Crystal record: PdIr3GeSi3 (R3)

PdIr3GeSi3 was derived from PdNi3GeSi3 (R3; itself made from NiSi by substitution) by replacing Ni by Ir.

Method
We optimised the atoms and lattice with plane-wave r2SCAN in VASP, keeping the symmetry. For comparison we relaxed it with PBEsol (VASP), the machine-learned potential PET-OMat-S and r2SCAN-L (VASP).

Computing times, on virtual CPUs of a shared AMD EPYC server
Method | k-points | One run
r2SCAN (VASP) | 9×9×9 | 3.6 min on 8 CPUs
PBEsol (VASP) | 9×9×9 | 3 min on 2 CPUs
r2SCAN-L (VASP) | 9×9×9 | 2.5 min on 6 CPUs
PET-OMat-S | n/a | under 1 s on 1 CPU
One run is the wall time to compute the 8-atom cell from scratch, at fixed geometry with those k-points, plus any analysis of its bands, orbitals and charges, which differs between methods.

r2SCAN-L is an orbital-free form of r2SCAN, which takes the density's Laplacian in place of the kinetic energy density. The density of states is a broadened average over interpolated bands, and can be 20% or more from the value at the Fermi level itself.

Structure
The crystal is trigonal (R3). Its primitive cell in extended XYZ format, in Å:
8
Lattice="3.3762 1.9492 -2.7922 0 -3.8985 -2.7922 -3.3762 1.9492 -2.7922" pbc="T T T"
Si 1.083 1.353 -3.245
Si -1.713 0.261 -3.245
Si 0.63 -1.614 -3.245
Ir -1.111 -1.35 -5.091
Ir 1.724 -0.287 -5.091
Ir -0.614 1.637 -5.091
Ge 0 0 -7.021
Pd 0 0 -1.477

Properties
Formation energy (eV/atom): r2SCAN gives −0.416, PBEsol gives −0.496, PET-OMat-S gives −0.429, r2SCAN-L gives −0.311
Volume per atom (Å³): r2SCAN gives 13.78, PBEsol gives 13.65, PET-OMat-S gives 14.10, r2SCAN-L gives 14.02
Bulk modulus (GPa): PET-OMat-S gives 202
Density of states at E_F (states/eV per atom): r2SCAN gives 0.30, PBEsol gives 0.32, r2SCAN-L gives 0.34

It has no band gap in r2SCAN, and the states at the Fermi level are mainly Ir d.

Stability
At 0 K, PET-OMat-S finds no imaginary vibration in a supercell of 64 atoms.